Relaxed structures: HfSn2GeO8

In HfSn2GeO8, one Sn atom in 4 was replaced by Al or In. All runs used one cell of 24 atoms, in which the atoms and the lattice relaxed.

Al substituting for Sn in HfSn2GeO8 (Immm), 1 in 4, relaxed in r2SCAN (VASP):
24
Lattice="-6.187 0 0 0 -6.5841 0 0 0 6.6039" pbc="T T T"
O -1.665 -4.594 0
O -4.527 -4.523 0
Ge -3.074 -3.292 0
Hf -0.048 -3.292 0
O -4.527 -2.061 0
O -1.665 -1.99 0
Sn -4.617 0 0
Al -1.589 0 0
O -2.989 0 1.268
O -0.083 0 1.303
O -6.183 -3.292 1.999
O -3.087 -3.292 1.959
O -4.757 -5.351 3.302
O -1.433 -5.335 3.302
Sn -4.647 -3.292 3.302
Sn -1.532 -3.292 3.302
O -4.757 -1.233 3.302
O -1.433 -1.249 3.302
Hf -3.081 0 3.302
Ge -0.019 0 3.302
O -6.183 -3.292 4.605
O -3.087 -3.292 4.645
O -2.989 0 5.335
O -0.083 0 5.301

Al substituting for Sn in HfSn2GeO8 (Immm), 1 in 4, relaxed in PBE (GPAW):
24
Lattice="-6.251 0 0 0 -6.6714 0 0 0 6.6921" pbc="T T T"
O -1.682 -4.651 0
O -4.577 -4.583 0
Ge -3.106 -3.336 0
Hf -0.048 -3.336 0
O -4.577 -2.089 0
O -1.682 -2.021 0
Sn -4.662 0 0
Al -1.609 0 0
O -3.026 0 1.281
O -0.08 0 1.311
O -6.248 -3.336 2.034
O -3.12 -3.336 1.999
O -4.802 -5.42 3.346
O -1.449 -5.404 3.346
Sn -4.698 -3.336 3.346
Sn -1.546 -3.336 3.346
O -4.802 -1.251 3.346
O -1.449 -1.267 3.346
Hf -3.112 0 3.346
Ge -0.014 0 3.346
O -6.248 -3.336 4.658
O -3.12 -3.336 4.693
O -3.026 0 5.411
O -0.08 0 5.382

In substituting for Sn in HfSn2GeO8 (Immm), 1 in 4, relaxed in r2SCAN (VASP):
24
Lattice="-6.2869 0 0 0 -6.6847 0 0 0 6.6836" pbc="T T T"
O -4.614 -4.584 0
O -1.713 -4.556 0
Ge -3.155 -3.342 0
Hf -0.034 -3.342 0
O -4.614 -2.101 0
O -1.713 -2.129 0
Sn -4.705 0 0
In -1.585 0 0
O -3.214 0 1.35
O -6.229 0 1.406
O -6.286 -3.342 2.028
O -3.147 -3.342 1.998
O -4.806 -5.418 3.342
O -1.437 -5.43 3.342
Sn -4.727 -3.342 3.342
Sn -1.558 -3.342 3.342
O -4.806 -1.267 3.342
O -1.437 -1.255 3.342
Ge -6.25 0 3.342
Hf -3.112 0 3.342
O -6.286 -3.342 4.656
O -3.147 -3.342 4.686
O -6.229 0 5.277
O -3.214 0 5.334

In substituting for Sn in HfSn2GeO8 (Immm), 1 in 4, relaxed in PBE (GPAW):
24
Lattice="-6.3476 0 0 0 -6.7715 0 0 0 6.771" pbc="T T T"
O -4.659 -4.642 0
O -1.726 -4.617 0
Ge -3.181 -3.386 0
Hf -0.034 -3.386 0
O -1.726 -2.155 0
O -4.659 -2.129 0
Sn -4.746 0 0
In -1.604 0 0
O -6.29 0 1.411
O -3.245 0 1.36
O -3.177 -3.386 2.038
O 0.001 -3.386 2.062
O -4.851 -5.488 3.386
O -1.454 -5.501 3.386
Sn -4.775 -3.386 3.386
Sn -1.571 -3.386 3.386
O -4.851 -1.284 3.386
O -1.454 -1.27 3.386
Ge -6.311 0 3.386
Hf -3.146 0 3.386
O -3.177 -3.386 4.733
O 0.001 -3.386 4.709
O -6.29 0 5.36
O -3.245 0 5.411
